Relaxed structures: TaNb

Films of TaNb with (010) faces were cut to different thicknesses. Each has the bulk's composition, and bare surfaces. Indices refer to the conventional cell of the ordered crystal (Cmmm). On the cubic axes of the simpler crystal in which Nb and Ta aren't told apart, (010) is of the type {110}. The in-plane lattice was held at the bulk's, and all atoms relaxed.

The (010) surface of TaNb (Cmmm), 4.6 Å film, relaxed in PBEsol:
4
Lattice="4.6325 0 0 0 3.2722 0 0 0 15.316" pbc="T T F"
Ta 2.316 0 6.581
Nb 0 1.636 6.602
Nb 0 0 8.714
Ta 2.316 1.636 8.735

The (010) surface of TaNb (Cmmm), 9.3 Å film, relaxed in PBEsol:
8
Lattice="4.6325 0 0 0 3.2722 0 0 0 19.948" pbc="T T F"
Ta 2.316 0 6.582
Nb 0 1.636 6.601
Nb 0 0 8.81
Ta 2.316 1.636 8.803
Ta 2.316 0 11.145
Nb 0 1.636 11.138
Nb 0 0 13.347
Ta 2.316 1.636 13.366

The (010) surface of TaNb (Cmmm), 13.9 Å film, relaxed in PBEsol:
12
Lattice="4.6325 0 0 0 3.2722 0 0 0 24.58" pbc="T T F"
Ta 2.316 0 6.575
Nb 0 1.636 6.593
Nb 0 0 8.814
Ta 2.316 1.636 8.797
Ta 2.316 0 11.129
Nb 0 1.636 11.139
Nb 0 0 13.441
Ta 2.316 1.636 13.451
Ta 2.316 0 15.783
Nb 0 1.636 15.766
Nb 0 0 17.987
Ta 2.316 1.636 18.005

The (010) surface of TaNb (Cmmm), 18.5 Å film, relaxed in PBEsol:
16
Lattice="4.6325 0 0 0 3.2722 0 0 0 29.212" pbc="T T F"
Ta 2.316 0 6.572
Nb 0 1.636 6.589
Nb 0 0 8.811
Ta 2.316 1.636 8.793
Ta 2.316 0 11.121
Nb 0 1.636 11.138
Nb 0 0 13.446
Ta 2.316 1.636 13.441
Ta 2.316 0 15.771
Nb 0 1.636 15.766
Nb 0 0 18.074
Ta 2.316 1.636 18.091
Ta 2.316 0 20.419
Nb 0 1.636 20.401
Nb 0 0 22.623
Ta 2.316 1.636 22.64
